Monoclinic HfZr2STe5 from first principles

The starting structure is that of ZrTe2 (P-3m1), with 1/3 of the Zr replaced by Hf and 1/6 of the Te replaced by S in one ordered arrangement.

r2SCAN+D3(BJ): meta-GGA DFT (VASP), gave the structure
HSE06+D3(BJ): hybrid DFT (VASP), at the r2SCAN+D3(BJ) geometry
rev-vdW-DF2: plane-wave DFT (VASP), relaxed for itself
LDA: plane-wave DFT (GPAW), at the r2SCAN+D3(BJ) geometry

Computing times, on virtual CPUs of a shared Intel Xeon server
Method | k-points | One run
r2SCAN+D3(BJ) (VASP) | 8×8×3 | not given
r2SCAN+D3(BJ) (GPAW) | 8×8×3 | 8.8 min on 8 CPUs
rev-vdW-DF2 (VASP) | 8×8×3 | not given
LDA (GPAW) | 8×8×3 | 3.8 min on 4 CPUs
r2SCAN+rVV10 (VASP) | 8×8×3 | not given
TM (VASP) | 8×8×3 | not given
HSE03 (VASP) | 8×8×4 | not given
HSE06+D3(BJ) (VASP) | 8×8×4 | not given
One run is the wall time to compute the 9-atom cell from scratch, at fixed geometry with those k-points, plus any analysis of its bands, orbitals and charges, which differs between methods. HSE03 (VASP) takes its exact exchange from every second k-point along each axis. HSE06+D3(BJ) (VASP) takes its exact exchange from every second k-point along each axis.

The formation energy's elemental references include the S8 molecule. HSE06+D3(BJ) tends to make a metal's bands too wide and its moments too large, so a GGA is often nearer to measurement. The density of states is a broadened average over interpolated bands, and can be 20% or more from the value at the Fermi level itself.

The crystal is monoclinic (Cm). Its primitive cell in POSCAR format:
HfZr2STe5
1.0
0 -3.9091 0
-7.5115 1.9546 -0.0343
2.9944 0 -9.1065
S Zr Te Hf
1 2 5 1
Direct
0.5137 0.0273 0.8279
0.6692 0.3383 0.33
0.3415 0.6829 0.6699
0.7992 0.5985 0.8638
0.4691 0.9382 0.1944
0.1979 0.3958 0.1245
0.1382 0.2765 0.5331
0.8719 0.7439 0.4682
0.9993 0.9985 0.9883

Property | r2SCAN+D3(BJ) | HSE06+D3(BJ) | rev-vdW-DF2 | LDA
Formation energy (eV/atom) | −1.167 | n/a | −1.005 | n/a
Volume per atom (Å³) | 29.76 | n/a | 28.94 | n/a
Density of states at E_F (states/eV per atom) | 0.18 | 0.11 | 0.27 | 0.25

It has no band gap in r2SCAN+D3(BJ), and the states at the Fermi level are mainly Zr d and Te p. It has none in HSE03 or HSE06+D3(BJ) either.